Trigonal NbSn3S7Se from first principles

NbSn3S7Se was modelled from HfSn3S7Se (R3m; itself made from SnS2 by substitution) by replacing Hf by Nb.

Structure relaxed by r2SCAN in the program VASP. Also run on that structure: the hybrid HSE06 (VASP). Relaxed separately: PBEsol (VASP) and the machine-learned potential MACE-MPA-0.

Computing times, on virtual CPUs of a shared AMD EPYC server
Method | k-points | One run
r2SCAN (VASP) | 5×5×5 | not given
r2SCAN (GPAW) | 5×5×5 | 12 min on 8 CPUs
PBEsol (VASP) | 5×5×5 | not given
rSCAN (VASP) | 5×5×5 | not given
TASK (VASP) | 5×5×5 | not given
HSE06 (VASP) | 6×6×6 | not given
MACE-MPA-0 | n/a | under 1 s on 1 CPU
One run is the wall time to compute the 12-atom cell from scratch, at fixed geometry with those k-points, plus any analysis of its bands, orbitals and charges, which differs between methods. HSE06 (VASP) takes its exact exchange from every second k-point along each axis.

The formation energy's elemental references include the S8 molecule. HSE06 tends to make a metal's bands too wide and its moments too large, so a GGA is often nearer to measurement. The density of states is a broadened average over interpolated bands, and can be 20% or more from the value at the Fermi level itself.

The crystal is trigonal (R3m). Its primitive cell in POSCAR format:
NbSn3S7Se
1.0
-3.7302 2.1536 5.9479
0 -4.3072 5.9479
3.7302 2.1536 5.9479
S Se Sn Nb
7 1 3 1
Direct
0.1411 0.6137 0.6137
0.6137 0.1411 0.6137
0.6246 0.6246 0.6246
0.6137 0.6137 0.1411
0.6093 0.1379 0.1379
0.1379 0.6093 0.1379
0.1379 0.1379 0.6093
0.1181 0.1181 0.1181
0.8739 0.3768 0.3768
0.3768 0.8739 0.3768
0.3768 0.3768 0.8739
0.3762 0.3762 0.3762

At 0 K, MACE-MPA-0 finds no imaginary vibration at the zone centre.

Method | Formation energy (eV/atom) | Volume per atom (Å³) | Bulk modulus (GPa) | Density of states within 0.4 eV of E_F (states/eV per atom)
r2SCAN | −0.597 | 23.89 | n/a | 0.31
HSE06 | n/a | n/a | n/a | 0.24
PBEsol | −0.518 | 23.18 | n/a | 0.31
MACE-MPA-0 | −0.514 | 24.06 | 38 | n/a

It has no band gap in r2SCAN. It has none in HSE06 either.